Relaxed structures: BaCaMgTe3

Biaxial strain was applied to BaCaMgTe3 in the (100) plane. Positive strain is tensile. Indices refer to the conventional cell of the ordered crystal (Cmcm). The atoms and the rest of the lattice relaxed, so that the only stress is the imposed one.

BaCaMgTe3 (Cmcm), relaxed in vdW-DF3-opt2 (Quantum ESPRESSO):
{"group": "Cmcm", "cell": {"a": 4.6, "b": 15.136, "c": 11.632}, "sites": [["Ba", "4c", 0, 0.2461, 0.75], ["Ca", "4a", 0, 0, 0], ["Mg", "4c", 0, 0.4705, 0.25], ["Te", "4c", 0, 0.079, 0.25], ["Te", "8f", 0, 0.3601, 0.061]]}

BaCaMgTe3 (Cmcm), -3% biaxial strain in the (100) plane, relaxed in r2SCAN (our DFT code):
{"group": "Cmcm", "cell": {"a": 4.713, "b": 14.869, "c": 11.49}, "sites": [["Ba", "4c", 0, 0.2459, 0.75], ["Ca", "4a", 0, 0, 0], ["Mg", "4c", 0, 0.4729, 0.25], ["Te", "4c", 0, 0.0785, 0.25], ["Te", "8f", 0, 0.3606, 0.061]]}

BaCaMgTe3 (Cmcm), -3% biaxial strain in the (100) plane, relaxed in PBEsol (our DFT code):
{"group": "Cmcm", "cell": {"a": 4.675, "b": 14.561, "c": 11.217}, "sites": [["Ba", "4c", 0, 0.2442, 0.75], ["Ca", "4a", 0, 0, 0], ["Mg", "4c", 0, 0.4746, 0.25], ["Te", "4c", 0, 0.0825, 0.25], ["Te", "8f", 0, 0.3583, 0.0576]]}

BaCaMgTe3 (Cmcm), -3% biaxial strain in the (100) plane, relaxed in vdW-DF3-opt2 (Quantum ESPRESSO):
{"group": "Cmcm", "cell": {"a": 4.698, "b": 14.683, "c": 11.283}, "sites": [["Ba", "4c", 0, 0.2449, 0.75], ["Ca", "4a", 0, 0, 0], ["Mg", "4c", 0, 0.4734, 0.25], ["Te", "4c", 0, 0.0809, 0.25], ["Te", "8f", 0, 0.3586, 0.0574]]}

BaCaMgTe3 (Cmcm), -1.5% biaxial strain in the (100) plane, relaxed in r2SCAN (our DFT code):
{"group": "Cmcm", "cell": {"a": 4.666, "b": 15.098, "c": 11.668}, "sites": [["Ba", "4c", 0, 0.246, 0.75], ["Ca", "4a", 0, 0, 0], ["Mg", "4c", 0, 0.4721, 0.25], ["Te", "4c", 0, 0.0781, 0.25], ["Te", "8f", 0, 0.3616, 0.063]]}

BaCaMgTe3 (Cmcm), -1.5% biaxial strain in the (100) plane, relaxed in PBEsol (our DFT code):
{"group": "Cmcm", "cell": {"a": 4.623, "b": 14.786, "c": 11.39}, "sites": [["Ba", "4c", 0, 0.2449, 0.75], ["Ca", "4a", 0, 0, 0], ["Mg", "4c", 0, 0.4729, 0.25], ["Te", "4c", 0, 0.0813, 0.25], ["Te", "8f", 0, 0.359, 0.0594]]}

BaCaMgTe3 (Cmcm), -1.5% biaxial strain in the (100) plane, relaxed in vdW-DF3-opt2 (Quantum ESPRESSO):
{"group": "Cmcm", "cell": {"a": 4.647, "b": 14.91, "c": 11.458}, "sites": [["Ba", "4c", 0, 0.2458, 0.75], ["Ca", "4a", 0, 0, 0], ["Mg", "4c", 0, 0.4716, 0.25], ["Te", "4c", 0, 0.0797, 0.25], ["Te", "8f", 0, 0.3593, 0.0591]]}

BaCaMgTe3 (Cmcm), +1.5% biaxial strain in the (100) plane, relaxed in r2SCAN (our DFT code):
{"group": "Cmcm", "cell": {"a": 4.586, "b": 15.558, "c": 12.023}, "sites": [["Ba", "4c", 0, 0.2444, 0.75], ["Ca", "4a", 0, 0, 0], ["Mg", "4c", 0, 0.4727, 0.25], ["Te", "4c", 0, 0.079, 0.25], ["Te", "8f", 0, 0.3647, 0.0678]]}

BaCaMgTe3 (Cmcm), +1.5% biaxial strain in the (100) plane, relaxed in PBEsol (our DFT code):
{"group": "Cmcm", "cell": {"a": 4.534, "b": 15.236, "c": 11.737}, "sites": [["Ba", "4c", 0, 0.2446, 0.75], ["Ca", "4a", 0, 0, 0], ["Mg", "4c", 0, 0.4718, 0.25], ["Te", "4c", 0, 0.0808, 0.25], ["Te", "8f", 0, 0.3614, 0.0638]]}

BaCaMgTe3 (Cmcm), +1.5% biaxial strain in the (100) plane, relaxed in vdW-DF3-opt2 (Quantum ESPRESSO):
{"group": "Cmcm", "cell": {"a": 4.558, "b": 15.364, "c": 11.807}, "sites": [["Ba", "4c", 0, 0.2459, 0.75], ["Ca", "4a", 0, 0, 0], ["Mg", "4c", 0, 0.4701, 0.25], ["Te", "4c", 0, 0.0788, 0.25], ["Te", "8f", 0, 0.3614, 0.0631]]}

BaCaMgTe3 (Cmcm), +3% biaxial strain in the (100) plane, relaxed in r2SCAN (our DFT code):
{"group": "Cmcm", "cell": {"a": 4.553, "b": 15.788, "c": 12.201}, "sites": [["Ba", "4c", 0, 0.2426, 0.75], ["Ca", "4a", 0, 0, 0], ["Mg", "4c", 0, 0.4741, 0.25], ["Te", "4c", 0, 0.0802, 0.25], ["Te", "8f", 0, 0.3669, 0.0705]]}

BaCaMgTe3 (Cmcm), +3% biaxial strain in the (100) plane, relaxed in PBEsol (our DFT code):
{"group": "Cmcm", "cell": {"a": 4.498, "b": 15.461, "c": 11.911}, "sites": [["Ba", "4c", 0, 0.2433, 0.75], ["Ca", "4a", 0, 0, 0], ["Mg", "4c", 0, 0.4726, 0.25], ["Te", "4c", 0, 0.0816, 0.25], ["Te", "8f", 0, 0.3633, 0.0664]]}

BaCaMgTe3 (Cmcm), +3% biaxial strain in the (100) plane, relaxed in vdW-DF3-opt2 (Quantum ESPRESSO):
{"group": "Cmcm", "cell": {"a": 4.521, "b": 15.591, "c": 11.981}, "sites": [["Ba", "4c", 0, 0.2451, 0.75], ["Ca", "4a", 0, 0, 0], ["Mg", "4c", 0, 0.4705, 0.25], ["Te", "4c", 0, 0.0792, 0.25], ["Te", "8f", 0, 0.3629, 0.0655]]}

BaCaMgTe3 (Cmcm), +3% biaxial strain in the (100) plane, other dimensions held, relaxed in r2SCAN (our DFT code):
{"group": "Cmcm", "cell": {"a": 4.624, "b": 15.788, "c": 12.201}, "sites": [["Ba", "4c", 0, 0.2416, 0.75], ["Ca", "4a", 0, 0, 0], ["Mg", "4c", 0, 0.4757, 0.25], ["Te", "4c", 0, 0.0805, 0.25], ["Te", "8f", 0, 0.3678, 0.0709]]}

BaCaMgTe3 (Cmcm), +3% biaxial strain in the (100) plane, other dimensions held, relaxed in PBEsol (our DFT code):
{"group": "Cmcm", "cell": {"a": 4.576, "b": 15.461, "c": 11.911}, "sites": [["Ba", "4c", 0, 0.2421, 0.75], ["Ca", "4a", 0, 0, 0], ["Mg", "4c", 0, 0.4748, 0.25], ["Te", "4c", 0, 0.0822, 0.25], ["Te", "8f", 0, 0.3645, 0.067]]}

BaCaMgTe3 (Cmcm), +3% biaxial strain in the (100) plane, other dimensions held, relaxed in vdW-DF3-opt2 (Quantum ESPRESSO):
{"group": "Cmcm", "cell": {"a": 4.6, "b": 15.591, "c": 11.981}, "sites": [["Ba", "4c", 0, 0.244, 0.75], ["Ca", "4a", 0, 0, 0], ["Mg", "4c", 0, 0.4725, 0.25], ["Te", "4c", 0, 0.0797, 0.25], ["Te", "8f", 0, 0.3639, 0.066]]}
